Relaxed structures: Sr3TaGa2O9

One point defect at a time was put into Sr3TaGa2O9: Ga vacancy; Sr vacancy (site 1 of 2). The perfect cell has 30 atoms. Its lattice was held, and the atoms relaxed.

A neutral Ga vacancy in Sr3TaGa2O9 (P-3m1), 30-atom cell, relaxed in r2SCAN:
29
Lattice="5.5496 0 0 -2.7748 4.8061 0 0 0 13.7116" pbc="T T T"
Sr 0 0 -0.001
Ga 2.775 1.602 1.097
O 1.395 0.805 2.192
O 4.155 0.805 2.192
O 2.775 3.196 2.192
Sr 0 3.204 2.334
Ta 0 0 3.375
O 0 1.565 4.483
O -1.419 4.023 4.483
O 1.419 4.023 4.483
Sr 2.775 1.602 4.783
Sr 0 0 6.699
O 2.775 0.099 6.909
O 1.473 2.354 6.909
O 4.077 2.354 6.909
Ga 2.775 1.602 8.134
Sr 0 3.204 8.908
O 1.393 0.804 9.216
O 4.156 0.804 9.216
O 2.775 3.197 9.216
Ta 0 0 10.323
O 0 1.601 11.469
Sr 2.775 1.602 11.529
O -1.388 4.005 11.469
O 1.388 4.005 11.469
Ga 0 3.204 12.592
O 2.775 0.003 13.693
O 1.39 2.402 13.693
O 4.16 2.402 13.693

A neutral Ga vacancy in Sr3TaGa2O9 (P-3m1), 30-atom cell, relaxed in PBEsol:
29
Lattice="5.5388 0 0 -2.7694 4.7967 0 0 0 13.6889" pbc="T T T"
Sr 0 0 0.007
Ga 2.769 1.599 1.102
O 1.389 0.802 2.197
O 4.15 0.802 2.197
O 2.769 3.193 2.197
Sr 0 3.198 2.355
Ta 0 0 3.386
O 0 1.571 4.489
O -1.408 4.011 4.489
O 1.408 4.011 4.489
Sr 2.769 1.599 4.791
Sr 0 0 6.68
O 2.769 0.084 6.884
O 1.458 2.356 6.884
O 4.081 2.356 6.884
Ga 2.769 1.599 8.096
Sr 0 3.198 8.849
O 1.392 0.803 9.193
O 4.147 0.803 9.193
O 2.769 3.19 9.193
Ta 0 0 10.301
O 0 1.596 11.451
Sr 2.769 1.599 11.51
O -1.387 3.999 11.451
O 1.387 3.999 11.451
Ga 0 3.198 12.571
O 2.769 0.004 13.672
O 1.389 2.396 13.672
O 4.15 2.396 13.672

A neutral Ga vacancy in Sr3TaGa2O9 (P-3m1), 30-atom cell, relaxed in r2SCAN+SOC:
29
Lattice="5.549 0 0 -2.7745 4.8056 0 0 0 13.7096" pbc="T T T"
Sr 0 0 -0.001
Ga 2.775 1.602 1.096
O 1.394 0.805 2.192
O 4.155 0.805 2.192
O 2.775 3.196 2.192
Sr 0 3.204 2.335
Ta 0 0 3.375
O 0 1.565 4.481
O -1.419 4.023 4.481
O 1.419 4.023 4.481
Sr 2.775 1.602 4.781
Sr 0 0 6.698
O 2.775 0.098 6.908
O 1.472 2.354 6.908
O 4.077 2.354 6.908
Ga 2.775 1.602 8.132
Sr 0 3.204 8.906
O 1.393 0.804 9.215
O 4.156 0.804 9.215
O 2.775 3.197 9.215
Ta 0 0 10.322
O 0 1.601 11.467
Sr 2.775 1.602 11.528
O -1.388 4.005 11.467
O 1.388 4.005 11.467
Ga 0 3.204 12.59
O 2.775 0.003 13.692
O 1.39 2.401 13.692
O 4.159 2.401 13.692

A neutral Sr vacancy (site 1 of 2) in Sr3TaGa2O9 (P-3m1), 30-atom cell, relaxed in r2SCAN:
{"group": "P-3m1", "cell": {"a": 5.55, "c": 13.712}, "sites": [["Ga", "2d", "1/3", "2/3", 0.4159], ["Ga", "2d", "1/3", "2/3", 0.9183], ["O", "3e", 0, 0.5, 0], ["O", "3f", 0, 0.5, 0.5], ["O", "6i", 0.1657, 0.3315, 0.3343], ["O", "6i", 0.1717, 0.3433, 0.8292], ["Sr", "1b", 0, 0, 0.5], ["Sr", "2d", "1/3", "2/3", 0.1508], ["Sr", "2d", "1/3", "2/3", 0.6616], ["Ta", "2c", 0, 0, 0.2435]]}

A neutral Sr vacancy (site 1 of 2) in Sr3TaGa2O9 (P-3m1), 30-atom cell, relaxed in PBEsol:
{"group": "P-3m1", "cell": {"a": 5.539, "c": 13.689}, "sites": [["Ga", "2d", "1/3", "2/3", 0.416], ["Ga", "2d", "1/3", "2/3", 0.9181], ["O", "3e", 0, 0.5, 0], ["O", "3f", 0, 0.5, 0.5], ["O", "6i", 0.1655, 0.331, 0.3348], ["O", "6i", 0.1719, 0.3437, 0.8288], ["Sr", "1b", 0, 0, 0.5], ["Sr", "2d", "1/3", "2/3", 0.1497], ["Sr", "2d", "1/3", "2/3", 0.6614], ["Ta", "2c", 0, 0, 0.2442]]}

A neutral Sr vacancy (site 1 of 2) in Sr3TaGa2O9 (P-3m1), 30-atom cell, relaxed in r2SCAN+SOC:
{"group": "P-3m1", "cell": {"a": 5.549, "c": 13.71}, "sites": [["Ga", "2d", "1/3", "2/3", 0.4159], ["Ga", "2d", "1/3", "2/3", 0.9183], ["O", "3e", 0, 0.5, 0], ["O", "3f", 0, 0.5, 0.5], ["O", "6i", 0.1657, 0.3314, 0.3343], ["O", "6i", 0.1716, 0.3432, 0.8292], ["Sr", "1b", 0, 0, 0.5], ["Sr", "2d", "1/3", "2/3", 0.1508], ["Sr", "2d", "1/3", "2/3", 0.6616], ["Ta", "2c", 0, 0, 0.2435]]}
